Computed properties of Mo2AuC (R-3m)

This crystal was built from Nb2AuC (R-3m) by replacing Nb by Mo.

We optimised the atoms and lattice with plane-wave r2SCAN, keeping the symmetry. For comparison we relaxed it with PBEsol.

Computing times, on virtual CPUs of a shared AMD EPYC server
Method | k-points | One run
r2SCAN | 15×15×15 | 87 s on 1 CPU
PBEsol | 15×15×15 | 55 s on 1 CPU
r2SCAN+SOC | 15×15×15 | 89 s on 2 CPUs
HSE06 | 12×12×12 | 33 s on 8 CPUs
PBEsol+DMFT (w2dynamics) | 14×14×14 | not given
One run is the wall time to compute the 4-atom cell from scratch, at fixed geometry with those k-points, plus any analysis of its bands, orbitals and charges, which differs between methods. DMFT's k-points and times are for primitive cells, which can have fewer atoms, and one run covers its bands and all the iterations of its loop.

The formation energy's elemental references include diamond-cubic C. The plasma energy is the unscreened one, from the bands' slopes on the Fermi surface, which was sampled on a fine grid of its own, and not on the k-mesh. It is not the plasmon's energy, which is shifted by transitions between bands. Among metals that have been measured, Drude fits to optical data mostly come within 10% of such values for simple and noble metals. They are up to about 40% lower for transition metals and their compounds, and lower still for strongly correlated ones. The mean over directions is a root mean square. Spin-orbit coupling can matter with Au: in tests on metals with 5d elements, it lowered the plasma energy by 5% typically and 17% at most. The resistivity is only the part that phonons cause in a perfect, ordered crystal, by the Boltzmann equation with harmonic phonons and no thermal expansion. In tests, half of 74 compounds measured 1.1 to 2 times r2SCAN's value, or 1.2 to 2.1 times PBEsol's, in part from their defects. A quarter measured more, carbides often several times as much, and a few about a third less than was computed. Spin-orbit coupling is left out, and can matter with Au: in tests with Ta, W, Re, Ir and Pt, leaving it out put the resistivity 4 to 36% low. The mean over directions is the inverse of the mean conductivity, and is near a polycrystal's value.

The crystal is trigonal (R-3m). Its primitive cell in POSCAR format:
Mo2AuC
1.0
-3.0938 0 0
1.5469 -2.6793 0
1.5469 0.8931 6.7387
C Mo Au
1 2 1
Direct
0 0.5 0.5
0.442 0.221 0.663
0.558 0.779 0.337
0 0 0

Property | r2SCAN | PBEsol
Formation energy (eV/atom) | 0.011 | −0.030
Volume per atom (Å³) | 13.96 | 13.67
Resistivity from phonons at 300 K (mean over directions), in μΩ cm | n/a | 31.4
Drude plasma energy (mean over directions), in eV | 4.81 | 4.85

It has no band gap in r2SCAN, and the states at the Fermi level are mainly Mo d. It has none in HSE06 either. Dynamical mean-field theory (PBEsol+DMFT in w2dynamics; U = 3.2 eV and J = 0.53 eV on Mo d) describes the paramagnet at 600 K. Such results depend on U and J. The paramagnet is a Fermi liquid. It has a mass enhancement of 1.1 and no large unscreened d moment.

At 0 K, PBEsol finds no imaginary vibration in a supercell of 500 atoms.